GdCoGe (Pnma)

The starting structure is that of LuCoGe (Pnma), with Lu replaced by Gd.

VASP relaxed the atoms and the lattice in PBE+U, with PBE PAW potentials (Co, Ge_d, Gd), a 520 eV cutoff, Gaussian smearing of 0.1 eV, U = 6 eV on Gd f and 4×6×4 k-points along the computed cell's own vectors. The spins are collinear and spin–orbit coupling is left out, so no moment has an orbital part. An atom's moment is the part within a sphere round it, so the atoms' moments needn't add up to the cell's. In a test, a search of spin orders like the one below ended with antiparallel spins for three in four known antiferromagnets, and with parallel ones for seven in eight ferromagnets.

Computing times, on virtual CPUs of a shared Intel Xeon server
Method | k-points | Work | Runs | Total CPU time
PBE+U (VASP) | 4×6×4 | 1 cell of 12 atoms, relaxed | 5 | 11 h
A total includes any relaxation, mostly from another method's geometry, and further runs for band edges, spin states, other properties or references, whose cells and meshes can differ.

The PBE+U formation energy is against the pure elements, each relaxed by the same method, and has no fitted corrections. In a test on known compounds, such values lay typically 0.05 eV per atom from measured enthalpies, and over 0.18 in one case of ten. It doesn't show whether the crystal is stable against other compounds.

Net spin moment of the 12-atom cell: PBE+U gives 28.21 μB
Formation energy: PBE+U gives −0.593 eV/atom
Volume: PBE+U gives 17.98 Å³ per atom

In PBE+U the state given has antiparallel spins that don't cancel, and no gap or one of under 0.1 eV. Its spins started with sizes of 2.5 μB on Co and 7 μB on Gd. The crystal was first relaxed from a start with the spin of Gd opposed to those of the 3d metals, and two other patterns of signs were then tried at that geometry. The first state is the one given. The nearest other had antiparallel spins that cancel, and lay 9 meV per atom of Gd above it. So small a difference leaves the true order open. The relaxation kept the symmetry of the atoms and their starting spins. Any distortions of under 0.02 Å were then averaged out.

The crystal is orthorhombic, Pnma (No. 62), with a = 7.056 Å, b = 4.306 Å, c = 7.103 Å. These and the sites are of the conventional cell, and the computed one has 12 atoms.

Element | Site | Position | Spin moment in PBE+U (μB)
Co | 4c | 0.3513, 1/4, 0.0669 | −0.24
Ge | 4c | 0.1974, 1/4, 0.3960 | −0.01
Gd | 4c | 0.0177, 1/4, 0.8080 | 6.94